Relaxed structures: HfZrMoO6

In HfZrMoO6, every Hf atom was replaced by Ti or Sn. Each began in the structure of HfZrMoO6, and the atoms and the lattice relaxed within its symmetry.

HfZrMoO6 (Cm), spin-polarized, relaxed in PBEsol (VASP):
{"group": "Cm", "cell": {"a": 15.393, "b": 3.297, "c": 4.045, "beta": 105.08}, "sites": [["Hf", "2a", 0.3282, 0, 0.3294], ["Mo", "2a", 0.4995, 0.5, 0.9995], ["O", "2a", 0.0557, 0.5, 0.2672], ["O", "2a", 0.1042, 0, 0.7961], ["O", "2a", 0.2326, 0.5, 0.2439], ["O", "2a", 0.2699, 0, 0.7581], ["O", "2a", 0.3954, 0.5, 0.2067], ["O", "2a", 0.4426, 0, 0.7303], ["Zr", "2a", 0.172, 0.5, 0.6689]]}

ZrTiMoO6 (Cm), spin-polarized, relaxed in PBEsol (VASP):
{"group": "Cm", "cell": {"a": 15.129, "b": 3.222, "c": 4.0, "beta": 104.99}, "sites": [["Mo", "2a", 0.4953, 0.5, 0.9966], ["O", "2a", 0.0548, 0.5, 0.2662], ["O", "2a", 0.1033, 0, 0.7999], ["O", "2a", 0.2356, 0.5, 0.2436], ["O", "2a", 0.2733, 0, 0.7564], ["O", "2a", 0.3938, 0.5, 0.2092], ["O", "2a", 0.4396, 0, 0.7148], ["Ti", "2a", 0.3283, 0, 0.3398], ["Zr", "2a", 0.1759, 0.5, 0.6734]]}

ZrSnMoO6 (Cm), spin-polarized, relaxed in PBEsol (VASP):
{"group": "Cm", "cell": {"a": 15.409, "b": 3.281, "c": 4.137, "beta": 105.13}, "sites": [["Mo", "2a", 0.0004, 0, 0.0047], ["O", "2a", 0.0565, 0.5, 0.845], ["O", "2a", 0.103, 0, 0.4069], ["O", "2a", 0.2331, 0.5, 0.2205], ["O", "2a", 0.2666, 0, 0.7738], ["O", "2a", 0.3991, 0.5, 0.5898], ["O", "2a", 0.4415, 0, 0.1412], ["Sn", "2a", 0.3283, 0, 0.3428], ["Zr", "2a", 0.1715, 0.5, 0.6753]]}

ZrTiMoO6 (Cm), held on the lattice of HfZrMoO6, spin-polarized, relaxed in r2SCAN (VASP):
{"group": "Cm", "cell": {"a": 15.474, "b": 3.313, "c": 4.06, "beta": 104.92}, "sites": [["Mo", "2a", 0.0041, 0, 0.0009], ["O", "2a", 0.0629, 0.5, 0.2804], ["O", "2a", 0.1054, 0, 0.7851], ["O", "2a", 0.2297, 0.5, 0.2547], ["O", "2a", 0.2621, 0, 0.754], ["O", "2a", 0.3965, 0.5, 0.2053], ["O", "2a", 0.4442, 0, 0.7401], ["Ti", "2a", 0.1702, 0.5, 0.6526], ["Zr", "2a", 0.3249, 0, 0.327]]}

ZrTiMoO6 (Cm), held on the lattice of HfZrMoO6, spin-polarized, relaxed in PBEsol (VASP):
{"group": "Cm", "cell": {"a": 15.395, "b": 3.298, "c": 4.043, "beta": 105.07}, "sites": [["Mo", "2a", 0.0044, 0, 0.0018], ["O", "2a", 0.0617, 0.5, 0.2803], ["O", "2a", 0.1048, 0, 0.7885], ["O", "2a", 0.2295, 0.5, 0.2515], ["O", "2a", 0.2623, 0, 0.7539], ["O", "2a", 0.3969, 0.5, 0.2032], ["O", "2a", 0.4447, 0, 0.7397], ["Ti", "2a", 0.1709, 0.5, 0.6539], ["Zr", "2a", 0.3247, 0, 0.3272]]}
